Computed properties of Hf3ScBi2 (P-4m2)

This crystal was built from Sc2As (P4/nmm) by replacing 75% of the Sc by Hf in an ordered pattern, then replacing As by Bi.

How was it computed?
Structure relaxed by r2SCAN in the program VASP. Also run on that structure: the hybrid HSE06 (VASP). Relaxed separately: PBEsol (VASP) and the machine-learned potential PET-OMat-S.

Computing times, on virtual CPUs of a shared Intel Xeon server
Method | k-points | One run
r2SCAN (VASP) | 9×9×5 | not given
r2SCAN (GPAW) | 9×9×5 | 2.4 min on 6 CPUs
PBEsol (VASP) | 9×9×5 | not given
rSCAN (VASP) | 9×9×5 | not given
HSE06 (VASP) | 8×8×4 | not given
PET-OMat-S | n/a | under 1 s on 1 CPU
One run is the wall time to compute the 6-atom cell from scratch, at fixed geometry with those k-points, plus any analysis of its bands, orbitals and charges, which differs between methods. HSE06 (VASP) takes its exact exchange from every second k-point along each axis.

A machine-learned potential finds that this structure, once disturbed, distorts and gains at least 24 meV per atom. HSE06 tends to make a metal's bands too wide and its moments too large, so a GGA is often nearer to measurement. The density of states is a broadened average over interpolated bands, and can be 20% or more from the value at the Fermi level itself.

What does the calculation predict?
Method | Formation energy (eV/atom) | Volume per atom (Å³) | Density of states at E_F (states/eV per atom)
r2SCAN | −0.142 | 23.76 | 0.86
HSE06 | n/a | n/a | 0.55
PBEsol | −0.153 | 23.12 | 0.96
PET-OMat-S | −0.093 | 24.13 | n/a

It has no band gap in r2SCAN, and the states at the Fermi level are mainly Hf d. It has none in HSE06 either. GAM in the program VASP disagrees on the formation energy, giving 0.161 eV/atom.

What is known of its stability?
At 0 K, PET-OMat-S finds it unstable against strain.

Where are the atoms?
Tetragonal, P-4m2 (No. 115), with a = 4.319 Å, c = 7.643 Å
Hf 1a (0, 0, 0), 2g (0, 1/2, 0.315)
Sc 1b (1/2, 1/2, 0)
Bi 2g (1/2, 0, 0.296)